Relaxed structures: Sc6PdSi2

Films of Sc6PdSi2 with (10-10) faces were cut to different thicknesses. Each has the bulk's composition, and bare surfaces. Indices refer to the conventional cell of the ordered crystal (P-62m). The in-plane lattice was held at the bulk's, and all atoms relaxed.

Sc6PdSi2 (P-62m), relaxed in PBEsol:
{"group": "P-62m", "cell": {"a": 7.279, "c": 3.888}, "sites": [["Pd", "1a", 0, 0, 0], ["Sc", "3f", 0, 0.5935, 0], ["Sc", "3g", 0, 0.261, 0.5], ["Si", "2d", "1/3", "2/3", 0.5]]}

The (10-10) surface of Sc6PdSi2 (P-62m), 6.3 Å film, relaxed in r2SCAN:
9
Lattice="7.3422 0 0 0 3.9498 0 0 0 18.1247" pbc="T T F"
Sc 1.708 0 6.574
Si 0.058 1.975 7.166
Sc 4.696 1.975 7.342
Pd 3.962 0 9.062
Sc 6.773 0 9.062
Sc 2.039 1.975 9.062
Sc 4.696 1.975 10.783
Si 0.058 1.975 10.959
Sc 1.708 0 11.551

The (10-10) surface of Sc6PdSi2 (P-62m), 6.3 Å film, relaxed in PBEsol:
9
Lattice="7.2788 0 0 0 3.888 0 0 0 18.1247" pbc="T T F"
Sc 1.712 0 6.591
Si 0.059 1.944 7.187
Sc 4.654 1.944 7.353
Pd 3.914 0 9.062
Sc 6.703 0 9.062
Sc 2.01 1.944 9.062
Sc 4.654 1.944 10.772
Si 0.059 1.944 10.938
Sc 1.712 0 11.534

The (10-10) surface of Sc6PdSi2 (P-62m), 12.6 Å film, relaxed in r2SCAN:
18
Lattice="7.3422 0 0 0 3.9498 0 0 0 24.4283" pbc="T T F"
Sc 1.619 0 6.662
Sc 4.627 1.975 7.207
Si 7.29 1.975 7.278
Pd 3.681 0 8.724
Sc 1.897 1.975 9.094
Sc 6.756 0 9.201
Sc 4.754 1.975 10.569
Si 0.113 1.975 11.259
Sc 2.303 0 11.686
Sc 5.974 0 12.742
Si 3.784 1.975 13.169
Sc 1.083 1.975 13.859
Sc 3.085 0 15.227
Sc 5.568 1.975 15.334
Pd 0.01 0 15.705
Sc 0.956 1.975 17.222
Si 3.619 1.975 17.151
Sc 5.29 0 17.767

The (10-10) surface of Sc6PdSi2 (P-62m), 12.6 Å film, relaxed in PBEsol:
18
Lattice="7.2788 0 0 0 3.888 0 0 0 24.4283" pbc="T T F"
Sc 1.62 0 6.699
Sc 4.582 1.944 7.227
Si 7.227 1.944 7.331
Pd 3.677 0 8.776
Sc 1.889 1.944 9.125
Sc 6.712 0 9.223
Sc 4.694 1.944 10.558
Si 0.103 1.944 11.273
Sc 2.251 0 11.705
Sc 5.89 0 12.724
Si 3.743 1.944 13.155
Sc 1.054 1.944 13.871
Sc 3.073 0 15.205
Sc 5.528 1.944 15.303
Pd 0.038 0 15.653
Si 3.588 1.944 17.097
Sc 0.942 1.944 17.201
Sc 5.26 0 17.729

The (10-10) surface of Sc6PdSi2 (P-62m), 18.9 Å film, relaxed in r2SCAN:
27
Lattice="7.3422 0 0 0 3.9498 0 0 0 30.7319" pbc="T T F"
Sc 1.584 0 6.619
Sc 4.602 1.975 7.167
Si 7.26 1.975 7.218
Pd 3.642 0 8.665
Sc 1.857 1.975 9.06
Sc 6.701 0 9.15
Sc 4.691 1.975 10.545
Si 0.054 1.975 11.194
Sc 2.299 0 11.635
Sc 5.919 0 12.752
Si 3.768 1.975 13.193
Sc 1.069 1.975 13.739
Pd 0.018 0 15.366
Sc 3.055 0 15.366
Sc 5.485 1.975 15.366
Sc 1.069 1.975 16.993
Si 3.768 1.975 17.539
Sc 5.919 0 17.98
Sc 2.299 0 19.097
Si 0.054 1.975 19.538
Sc 4.691 1.975 20.187
Sc 6.701 0 21.582
Sc 1.857 1.975 21.672
Pd 3.642 0 22.067
Si 7.26 1.975 23.514
Sc 4.602 1.975 23.565
Sc 1.584 0 24.113

The (10-10) surface of Sc6PdSi2 (P-62m), 18.9 Å film, relaxed in PBEsol:
27
Lattice="7.2788 0 0 0 3.888 0 0 0 30.7319" pbc="T T F"
Sc 1.596 0 6.684
Sc 4.559 1.944 7.228
Si 7.205 1.944 7.295
Pd 3.65 0 8.767
Sc 1.851 1.944 9.115
Sc 6.657 0 9.193
Sc 4.643 1.944 10.579
Si 0.052 1.944 11.229
Sc 2.241 0 11.681
Sc 5.854 0 12.776
Si 3.721 1.944 13.213
Sc 1.041 1.944 13.76
Pd 0.017 0 15.366
Sc 3.042 0 15.366
Sc 5.425 1.944 15.366
Sc 1.041 1.944 16.972
Si 3.721 1.944 17.519
Sc 5.854 0 17.956
Sc 2.241 0 19.051
Si 0.052 1.944 19.503
Sc 4.643 1.944 20.153
Sc 6.657 0 21.539
Sc 1.851 1.944 21.617
Pd 3.65 0 21.965
Si 7.205 1.944 23.437
Sc 4.559 1.944 23.504
Sc 1.596 0 24.048
